Relaxed structures: InGeTe3

In InGeTe3, every In atom was replaced by Al, Ga or Tl. Each began in the structure of InGeTe3, and the atoms and the lattice relaxed within its symmetry.

AlGeTe3 (P-31m), relaxed in rev-vdW-DF2 (VASP):
{"group": "P-31m", "cell": {"a": 6.968, "c": 7.12}, "sites": [["Al", "2c", "1/3", "2/3", 0], ["Ge", "2e", 0, 0, 0.1692], ["Te", "6k", 0, 0.365, 0.2511]]}

GaGeTe3 (P-31m), relaxed in r2SCAN+rVV10 (VASP):
{"group": "P-31m", "cell": {"a": 6.961, "c": 7.142}, "sites": [["Ga", "2c", "1/3", "2/3", 0], ["Ge", "2e", 0, 0, 0.168], ["Te", "6k", 0, 0.3598, 0.252]]}

GaGeTe3 (P-31m), relaxed in rev-vdW-DF2 (VASP):
{"group": "P-31m", "cell": {"a": 7.0, "c": 7.06}, "sites": [["Ga", "2c", "1/3", "2/3", 0], ["Ge", "2e", 0, 0, 0.1719], ["Te", "6k", 0, 0.3613, 0.2593]]}

TlGeTe3 (P-31m), relaxed in rev-vdW-DF2 (VASP):
{"group": "P-31m", "cell": {"a": 7.335, "c": 6.813}, "sites": [["Ge", "2e", 0, 0, 0.1811], ["Te", "6k", 0, 0.3379, 0.3029], ["Tl", "2c", "1/3", "2/3", 0]]}

AlGeTe3 (P-31m), held on the lattice of InGeTe3, relaxed in r2SCAN+rVV10 (VASP):
{"group": "P-31m", "cell": {"a": 7.152, "c": 7.225}, "sites": [["Al", "2c", "1/3", "2/3", 0], ["Ge", "2e", 0, 0, 0.1657], ["Te", "6k", 0, 0.3585, 0.241]]}

AlGeTe3 (P-31m), held on the lattice of InGeTe3, relaxed in rev-vdW-DF2 (VASP):
{"group": "P-31m", "cell": {"a": 7.192, "c": 7.12}, "sites": [["Al", "2c", "1/3", "2/3", 0], ["Ge", "2e", 0, 0, 0.1701], ["Te", "6k", 0, 0.3608, 0.2463]]}
